Relaxed structures: Ga2CS

One point defect at a time was put into strained Ga2CS: C vacancy; S-on-C antisite; Ga interstitial. The perfect cell has 32 atoms. Its lattice was held, and the atoms relaxed.

Ga2CS (Cm), under +3.6% of biaxial strain in the (10-10) plane (on the ordered crystal's own axes), relaxed in PBEsol (GPAW):
{"group": "Cm", "cell": {"a": 5.966, "b": 3.625, "c": 6.355, "beta": 90.12}, "sites": [["C", "2a", 0.1615, 0.5, 0.6189], ["Ga", "2a", 0.0001, 0, 0.5647], ["Ga", "2a", 0.1658, 0.5, 0.9334], ["S", "2a", 0.0059, 0, 0.123]]}

A neutral C vacancy in Ga2CS (Cm), under +3.6% of biaxial strain in the (10-10) plane (on the ordered crystal's own axes), 32-atom cell, relaxed in PBEsol (GPAW):
31
Lattice="0 6.3491 -5.9597 0 6.3618 5.9729 7.2491 0.0064 5.9663" pbc="T T T"
Ga 0 5.809 -3.9
S 1.873 7.26 -3.009
Ga 1.814 5.947 -1.075
C 1.795 3.936 -1.02
Ga 5.483 5.97 -0.929
S 0 7.09 -0.077
S 0 0.881 -0.015
Ga 0 3.528 -0.032
Ga 3.623 3.589 -0.025
S 3.611 7.14 -0.038
Ga 0 9.818 0.168
C 0 3.944 1.997
C 3.554 3.978 1.988
Ga 0 5.943 1.967
Ga 3.641 5.987 2.007
C 3.695 10.333 1.995
Ga 5.241 3.424 2.992
Ga 1.766 3.57 3.029
S 1.806 7.132 2.963
S 5.376 7.266 2.957
Ga 2.008 9.78 2.999
Ga 5.483 9.926 3.035
C 5.454 3.943 4.946
Ga 5.435 5.954 4.891
Ga 1.766 5.976 5.037
C 1.786 3.972 5.064
C 5.463 10.328 5.07
Ga 3.626 3.595 5.941
S 3.638 7.146 5.929
Ga 3.608 5.993 7.973
S 5.443 7.139 8.929

A neutral S-on-C antisite in Ga2CS (Cm), under +3.6% of biaxial strain in the (10-10) plane (on the ordered crystal's own axes), 32-atom cell, relaxed in PBEsol (GPAW):
32
Lattice="0 6.3491 -5.9597 0 6.3618 5.9729 7.2491 0.0064 5.9663" pbc="T T T"
Ga 0 6.258 -3.916
S 1.888 7.2 -2.959
Ga 5.421 5.936 -0.982
C 1.83 3.929 -0.907
Ga 1.824 5.928 -0.948
Ga 0 9.799 -0.347
S 0 0.815 -0.08
Ga 0 3.544 -0.003
Ga 3.65 3.532 0.014
S 0 7.161 -0.044
S 3.629 7.159 -0.018
C 0 3.923 1.997
C 3.57 3.95 1.992
Ga 0 5.93 1.996
Ga 3.608 5.948 2.002
S 0 10.286 2.027
C 3.679 10.305 1.998
Ga 1.788 3.575 2.934
Ga 5.461 9.931 2.941
S 1.813 7.176 2.962
S 5.362 7.206 3.007
Ga 5.098 3.423 3.165
Ga 2.151 9.778 3.172
C 1.846 3.944 4.947
Ga 1.828 5.942 4.985
Ga 5.425 5.934 5.018
C 5.403 10.299 4.954
C 5.419 3.935 5.06
S 3.62 7.166 5.948
Ga 3.599 3.538 5.98
Ga 3.641 5.954 7.968
S 5.437 7.183 8.928

A neutral Ga interstitial in Ga2CS (Cm), under +3.6% of biaxial strain in the (10-10) plane (on the ordered crystal's own axes), 32-atom cell, relaxed in PBEsol (GPAW):
33
Lattice="0 6.3491 -5.9597 0 6.3618 5.9729 7.2491 0.0064 5.9663" pbc="T T T"
Ga 0 5.834 -3.894
S 1.803 7.147 -3.028
Ga 0 2.309 -2.085
C 1.833 4.011 -0.983
Ga 1.855 6.013 -0.977
Ga 5.437 5.854 -0.95
Ga 3.617 3.546 -0.028
S 0 7.16 -0.005
S 3.677 7.188 -0.032
Ga 0 9.843 0.024
S 0 0.638 0.051
Ga 0 3.717 0.05
C 0 3.94 2.044
C 3.549 3.947 1.966
Ga 0 5.93 2.017
Ga 3.627 5.944 1.96
C 3.7 10.302 1.972
C 0 10.186 2.079
Ga 5.276 3.713 2.942
S 5.446 7.153 2.939
Ga 1.973 10.069 2.949
Ga 1.793 3.551 2.99
S 1.844 7.097 2.972
Ga 5.456 9.907 2.996
C 1.809 3.865 5.013
C 5.416 4.017 4.983
Ga 1.812 5.86 5.017
Ga 5.394 6.02 4.989
C 5.44 10.22 5.02
Ga 3.633 3.552 5.939
S 3.572 7.195 5.934
Ga 3.622 5.95 7.927
S 5.405 7.104 8.938
